Relaxed structures: In3GaPAs3

In In3GaPAs3, a fraction x of the In atoms was replaced by Al. Every composition used one cell of 16 atoms with 6 of these sites, and the atoms and the lattice relaxed.

In3GaPAs3 (Cm), relaxed in r2SCAN (VASP):
{"group": "Cm", "cell": {"a": 7.262, "b": 4.198, "c": 13.837, "beta": 90.0}, "sites": [["As", "2a", 0.3336, 0, 0.6803], ["As", "2a", 0.3337, 0, 0.1863], ["As", "2a", 0.4994, 0.5, 0.4473], ["Ga", "2a", 0.3328, 0, 0.5022], ["In", "2a", 0.0001, 0, 0.7495], ["In", "2a", 0.0001, 0, 0.2555], ["In", "2a", 0.3336, 0, 0.9954], ["P", "2a", 0.0001, 0, 0.9344]]}

In3GaPAs3 (Cm), relaxed in PBEsol (VASP):
{"group": "Cm", "cell": {"a": 7.237, "b": 4.188, "c": 13.792, "beta": 90.0}, "sites": [["As", "2a", 0.3336, 0, 0.8138], ["As", "2a", 0.3338, 0, 0.3196], ["As", "2a", 0.4995, 0.5, 0.5527], ["Ga", "2a", 0.3332, 0, 0.4981], ["In", "2a", 0.0002, 0, 0.2502], ["In", "2a", 0.3333, 0, 0.0048], ["In", "2a", 0.4999, 0.5, 0.7444], ["P", "2a", 0.4997, 0.5, 0.0654]]}

AlIn2GaPAs3 (Cm), relaxed in r2SCAN (VASP):
{"group": "Cm", "cell": {"a": 28.036, "b": 4.118, "c": 7.133, "beta": 104.73}, "sites": [["Al", "2a", 0.1282, 0, 0.1285], ["Al", "2a", 0.3735, 0.5, 0.8738], ["As", "2a", 0.0944, 0, 0.779], ["As", "2a", 0.0963, 0.5, 0.2462], ["As", "2a", 0.2204, 0, 0.2201], ["As", "2a", 0.2235, 0.5, 0.7242], ["As", "2a", 0.3412, 0.5, 0.5211], ["As", "2a", 0.3429, 0, 0.9959], ["Ga", "2a", 0.2506, 0.5, 0.4173], ["Ga", "2a", 0.2518, 0, 0.9184], ["In", "2a", 0.1266, 0.5, 0.6264], ["In", "2a", 0.3753, 0, 0.374], ["In", "2a", 0.4977, 0.5, 0.6705], ["In", "2a", 0.4982, 0, 0.1585], ["P", "2a", 0.4615, 0.5, 0.9632], ["P", "2a", 0.469, 0, 0.4672]]}

AlIn2GaPAs3 (Cm), relaxed in PBEsol (VASP):
{"group": "Cm", "cell": {"a": 27.968, "b": 4.112, "c": 7.113, "beta": 104.72}, "sites": [["Al", "2a", 0.1283, 0, 0.1287], ["Al", "2a", 0.3736, 0.5, 0.874], ["As", "2a", 0.0942, 0, 0.778], ["As", "2a", 0.0961, 0.5, 0.246], ["As", "2a", 0.2206, 0, 0.2207], ["As", "2a", 0.2234, 0.5, 0.7247], ["As", "2a", 0.3412, 0.5, 0.5203], ["As", "2a", 0.3429, 0, 0.9962], ["Ga", "2a", 0.2504, 0.5, 0.4176], ["Ga", "2a", 0.2517, 0, 0.9187], ["In", "2a", 0.1265, 0.5, 0.6259], ["In", "2a", 0.3755, 0, 0.3742], ["In", "2a", 0.4975, 0.5, 0.6702], ["In", "2a", 0.4981, 0, 0.1583], ["P", "2a", 0.4618, 0.5, 0.9637], ["P", "2a", 0.4691, 0, 0.4672]]}

Al3In3Ga2P2As6 (Cm), relaxed in PBEsol (VASP):
{"group": "Cm", "cell": {"a": 27.732, "b": 4.07, "c": 7.043, "beta": 104.69}, "sites": [["Al", "2a", 0.1269, 0.5, 0.6244], ["Al", "2a", 0.375, 0, 0.3726], ["Al", "2a", 0.4968, 0, 0.1677], ["As", "2a", 0.0886, 0.5, 0.2734], ["As", "2a", 0.0963, 0, 0.7488], ["As", "2a", 0.2197, 0.5, 0.7167], ["As", "2a", 0.2228, 0, 0.2251], ["As", "2a", 0.3407, 0, 0.019], ["As", "2a", 0.3446, 0.5, 0.4996], ["Ga", "2a", 0.2494, 0, 0.9151], ["Ga", "2a", 0.2528, 0.5, 0.4194], ["In", "2a", 0.125, 0, 0.1303], ["In", "2a", 0.3778, 0.5, 0.88], ["In", "2a", 0.4982, 0.5, 0.6583], ["P", "2a", 0.4637, 0, 0.4491], ["P", "2a", 0.4726, 0.5, 0.9847]]}

Al5InGa2P2As6 (Cm), relaxed in PBEsol (VASP):
{"group": "Cm", "cell": {"a": 27.215, "b": 4.005, "c": 6.928, "beta": 104.75}, "sites": [["Al", "2a", 0.1255, 0, 0.1215], ["Al", "2a", 0.1259, 0.5, 0.6302], ["Al", "2a", 0.3756, 0, 0.3784], ["Al", "2a", 0.3764, 0.5, 0.8736], ["Al", "2a", 0.497, 0, 0.8302], ["As", "2a", 0.0915, 0.5, 0.9259], ["As", "2a", 0.0975, 0, 0.4304], ["As", "2a", 0.2196, 0.5, 0.7215], ["As", "2a", 0.2196, 0, 0.2174], ["As", "2a", 0.3436, 0, 0.6784], ["As", "2a", 0.3456, 0.5, 0.1781], ["Ga", "2a", 0.2502, 0, 0.5838], ["Ga", "2a", 0.2522, 0.5, 0.0855], ["In", "2a", 0.4982, 0.5, 0.3309], ["P", "2a", 0.4653, 0, 0.4799], ["P", "2a", 0.467, 0.5, 0.952]]}

Al3GaPAs3 (Cm), relaxed in r2SCAN (VASP):
{"group": "Cm", "cell": {"a": 6.866, "b": 3.968, "c": 13.051, "beta": 90.01}, "sites": [["Al", "2a", 0.0001, 0, 0.7516], ["Al", "2a", 0.0001, 0, 0.2446], ["Al", "2a", 0.3331, 0, 0.0051], ["As", "2a", 0.3335, 0, 0.8162], ["As", "2a", 0.3336, 0, 0.3091], ["As", "2a", 0.4999, 0.5, 0.5627], ["Ga", "2a", 0.3333, 0, 0.4974], ["P", "2a", 0.4997, 0.5, 0.0622]]}

Al3GaPAs3 (Cm), relaxed in PBEsol (VASP):
{"group": "Cm", "cell": {"a": 6.866, "b": 3.97, "c": 13.043, "beta": 90.0}, "sites": [["Al", "2a", 0.0001, 0, 0.7516], ["Al", "2a", 0.0002, 0, 0.2445], ["Al", "2a", 0.3333, 0, 0.0055], ["As", "2a", 0.3337, 0, 0.8164], ["As", "2a", 0.3337, 0, 0.3093], ["As", "2a", 0.4996, 0.5, 0.5624], ["Ga", "2a", 0.3331, 0, 0.4975], ["P", "2a", 0.4998, 0.5, 0.062]]}
